Relaxed structures: NbNi3

Films of NbNi3 with (0001) faces were cut to different thicknesses. Each has the bulk's composition, and bare surfaces. The in-plane lattice was held at the bulk's, and all atoms relaxed.

NbNi3 (P63/mmc), relaxed in r2SCAN+rVV10 (our DFT code):
{"group": "P6_3/mmc", "cell": {"a": 5.077, "c": 4.273}, "sites": [["Nb", "2c", "1/3", "2/3", 0.25], ["Ni", "6h", 0.1624, 0.3248, 0.75]]}

The (0001) surface of NbNi3 (P63/mmc), 4.3 Å film, relaxed in r2SCAN (our DFT code):
8
Lattice="5.0919 0 0 -2.5459 4.4097 0 0 0 15.1341" pbc="T T F"
Ni 0 1.47 6.507
Ni -1.273 3.675 6.507
Ni 1.273 3.675 6.507
Nb 2.546 1.47 6.684
Nb 0 2.94 8.45
Ni 1.273 0.735 8.627
Ni 3.819 0.735 8.627
Ni 2.546 2.94 8.627

The (0001) surface of NbNi3 (P63/mmc), 4.3 Å film, relaxed in PBEsol (Quantum ESPRESSO):
8
Lattice="5.0703 0 0 -2.5352 4.391 0 0 0 15.1341" pbc="T T F"
Ni 0 1.463 6.507
Ni -1.269 3.66 6.507
Ni 1.269 3.66 6.507
Nb 2.535 1.464 6.687
Nb 0 2.927 8.447
Ni 1.267 0.731 8.627
Ni 3.804 0.731 8.627
Ni 2.535 2.929 8.627

The (0001) surface of NbNi3 (P63/mmc), 4.3 Å film, relaxed in r2SCAN+rVV10 (our DFT code):
8
Lattice="5.0771 0 0 -2.5385 4.3969 0 0 0 15.1341" pbc="T T F"
Ni 0 1.465 6.511
Ni -1.27 3.664 6.511
Ni 1.27 3.664 6.511
Nb 2.539 1.466 6.676
Nb 0 2.931 8.458
Ni 1.269 0.733 8.623
Ni 3.808 0.733 8.623
Ni 2.539 2.932 8.623

The (0001) surface of NbNi3 (P63/mmc), 6.4 Å film, relaxed in r2SCAN (our DFT code):
12
Lattice="5.0919 0 0 -2.5459 4.4097 0 0 0 17.2682" pbc="T T F"
Ni 0 1.464 6.575
Nb 2.546 1.47 6.563
Ni -1.278 3.678 6.575
Ni 1.278 3.678 6.575
Ni 1.241 0.717 8.634
Ni 3.851 0.717 8.634
Nb 0 2.94 8.634
Ni 2.546 2.977 8.634
Ni 0 1.464 10.693
Nb 2.546 1.47 10.706
Ni -1.278 3.678 10.693
Ni 1.278 3.678 10.693

The (0001) surface of NbNi3 (P63/mmc), 6.4 Å film, relaxed in PBEsol (Quantum ESPRESSO):
12
Lattice="5.0703 0 0 -2.5352 4.391 0 0 0 17.2682" pbc="T T F"
Ni 0 1.458 6.578
Nb 2.535 1.464 6.57
Ni -1.272 3.662 6.578
Ni 1.272 3.662 6.578
Ni 1.239 0.715 8.634
Ni 3.832 0.715 8.634
Nb 0 2.927 8.634
Ni 2.535 2.961 8.634
Ni 0 1.458 10.69
Nb 2.535 1.464 10.698
Ni -1.272 3.662 10.69
Ni 1.272 3.662 10.69

The (0001) surface of NbNi3 (P63/mmc), 6.4 Å film, relaxed in r2SCAN+rVV10 (our DFT code):
12
Lattice="5.0771 0 0 -2.5385 4.3969 0 0 0 17.2682" pbc="T T F"
Ni 0 1.458 6.578
Nb 2.539 1.466 6.561
Ni -1.275 3.668 6.578
Ni 1.275 3.668 6.578
Ni 1.238 0.715 8.634
Ni 3.839 0.715 8.634
Nb 0 2.931 8.634
Ni 2.539 2.967 8.634
Ni 0 1.458 10.69
Nb 2.539 1.466 10.708
Ni -1.275 3.668 10.69
Ni 1.275 3.668 10.69

The (0001) surface of NbNi3 (P63/mmc), 8.5 Å film, relaxed in r2SCAN (our DFT code):
16
Lattice="5.0919 0 0 -2.5459 4.4097 0 0 0 19.4023" pbc="T T F"
Ni 0 1.463 6.572
Nb 2.546 1.47 6.553
Ni -1.279 3.678 6.572
Ni 1.279 3.678 6.572
Ni 1.242 0.717 8.648
Ni 3.85 0.717 8.648
Nb 0 2.94 8.594
Ni 2.546 2.976 8.648
Ni 0 1.434 10.754
Nb 2.546 1.47 10.808
Ni -1.304 3.693 10.754
Ni 1.304 3.693 10.754
Ni 1.267 0.731 12.83
Ni 3.825 0.731 12.83
Nb 0 2.94 12.849
Ni 2.546 2.947 12.83

The (0001) surface of NbNi3 (P63/mmc), 8.5 Å film, relaxed in PBEsol (Quantum ESPRESSO):
16
Lattice="5.0703 0 0 -2.5352 4.391 0 0 0 19.4023" pbc="T T F"
Ni 0 1.457 6.577
Nb 2.535 1.464 6.57
Ni -1.274 3.663 6.577
Ni 1.274 3.663 6.577
Nb 0 2.927 8.595
Ni 1.239 0.716 8.653
Ni 3.831 0.716 8.653
Ni 2.535 2.96 8.653
Ni 0 1.431 10.75
Ni -1.296 3.675 10.75
Ni 1.296 3.675 10.75
Nb 2.535 1.464 10.807
Ni 1.262 0.728 12.826
Ni 3.809 0.728 12.826
Nb 0 2.927 12.832
Ni 2.535 2.934 12.826

The (0001) surface of NbNi3 (P63/mmc), 8.5 Å film, relaxed in r2SCAN+rVV10 (our DFT code):
16
Lattice="5.0771 0 0 -2.5385 4.3969 0 0 0 19.4023" pbc="T T F"
Ni 0 1.458 6.579
Nb 2.539 1.466 6.553
Ni -1.276 3.668 6.579
Ni 1.276 3.668 6.579
Nb 0 2.931 8.601
Ni 1.238 0.715 8.65
Ni 3.839 0.715 8.65
Ni 2.539 2.968 8.65
Ni 0 1.429 10.752
Nb 2.539 1.466 10.802
Ni -1.301 3.682 10.752
Ni 1.301 3.682 10.752
Ni 1.262 0.729 12.823
Ni 3.815 0.729 12.823
Nb 0 2.931 12.849
Ni 2.539 2.939 12.823
